Relaxed structures: SiC

In SiC, every Si atom was replaced by Ti, Sn or Hf. Each began in the structure of SiC, and the atoms and the lattice relaxed within its symmetry.

SiC (F-43m), relaxed in vdW-DF-cx (VASP):
{"group": "F-43m", "cell": {"a": 4.369}, "sites": [["C", "4a", 0, 0, 0], ["Si", "4c", 0.25, 0.25, 0.25]]}

TiC (F-43m), relaxed in vdW-DF-cx (VASP):
{"group": "F-43m", "cell": {"a": 4.7}, "sites": [["C", "4a", 0, 0, 0], ["Ti", "4c", 0.25, 0.25, 0.25]]}

SnC (F-43m), relaxed in vdW-DF-cx (VASP):
{"group": "F-43m", "cell": {"a": 5.049}, "sites": [["C", "4a", 0, 0, 0], ["Sn", "4c", 0.25, 0.25, 0.25]]}

HfC (F-43m), relaxed in vdW-DF-cx (VASP):
{"group": "F-43m", "cell": {"a": 5.008}, "sites": [["C", "4a", 0, 0, 0], ["Hf", "4c", 0.25, 0.25, 0.25]]}
